Computed properties of HfZrPd3Ag (Imm2)

This crystal was modelled from Hf2Pd3Ag (P4mm) by replacing 50% of the Hf by Zr in an ordered pattern.

r2SCAN: meta-GGA DFT (our DFT code), gave the structure
HSE06: hybrid DFT (our DFT code), relaxed for itself
PBEsol: plane-wave DFT (our DFT code), relaxed for itself
SevenNet-0: machine-learned potential, relaxed for itself

Computing times, on virtual CPUs of a shared AMD EPYC server
Method | k-points | One run
r2SCAN (our DFT code) | 6×6×6 | 2.4 min on 1 CPU
PBEsol (our DFT code) | 6×6×6 | 91 s on 1 CPU
OFR2 (VASP) | 6×6×6 | not given
r2SCAN+SOC (our DFT code) | 6×6×6 | 4.4 min on 12 CPUs
HSE06 (our DFT code) | 6×6×6 | 1.9 min on 12 CPUs
HSEsol (our DFT code) | 6×6×6 | 2 min on 12 CPUs
SevenNet-0 | n/a | under 1 s on 1 CPU
One run is the wall time to compute the 12-atom cell from scratch, at fixed geometry with those k-points, plus any analysis of its bands, orbitals and charges, which differs between methods.

HSE06 tends to make a metal's bands too wide and its moments too large, so a GGA is often nearer to measurement. The density of states is a broadened average over interpolated bands, and can be 20% or more from the value at the Fermi level itself.

The crystal is orthorhombic (Imm2). Its primitive cell in POSCAR format:
HfZrPd3Ag
1.0
0 -3.4604 3.4604
0 -3.4603 -3.4603
8.7064 3.4604 -0.0001
Pd Ag Zr Hf
6 2 2 2
Direct
0.1626 0.1626 0.3251
0.6615 0.6615 0.323
0.3254 0.3254 0.6509
0.8242 0.8242 0.6485
0.0724 0.5724 0.1448
0.5733 0.0733 0.1466
0.4087 0.9087 0.8174
0.9078 0.4078 0.8156
0.9994 0.9994 0.9987
0.241 0.741 0.4819
0.4999 0.4999 0.9999
0.7407 0.2407 0.4814

Property | r2SCAN | HSE06 | PBEsol | SevenNet-0
Formation energy (eV/atom) | −0.666 | −0.779 | −0.662 | −0.614
Volume per atom (Å³) | 17.38 | 17.41 | 16.98 | 17.79
Bulk modulus (GPa) | n/a | n/a | 165 | 146
Density of states within 0.4 eV of E_F (states/eV per atom) | 0.39 | 0.32 | 0.43 | n/a

It has no band gap in r2SCAN. It has none in HSE06 or HSEsol either.

At 0 K, r2SCAN finds no imaginary vibration at the zone centre.